Relaxed structures: La4B2N5

In La4B2N5, every B atom was replaced by C or Ga. Each began in the structure of La4B2N5, and the atoms and the lattice relaxed within its symmetry.

La4C2N5 (C2/m), held on the lattice of La4B2N5, relaxed in PBEsol (VASP):
{"group": "C2/m", "cell": {"a": 12.528, "b": 3.64, "c": 9.09, "beta": 129.51}, "sites": [["C", "4i", 0.0742, 0, 0.0937], ["La", "4i", 0.0792, 0.5, 0.8401], ["La", "4i", 0.1889, 0, 0.6098], ["N", "2d", 0, 0.5, 0.5], ["N", "4i", 0.1031, 0, 0.2728], ["N", "4i", 0.1883, 0, 0.0956]]}
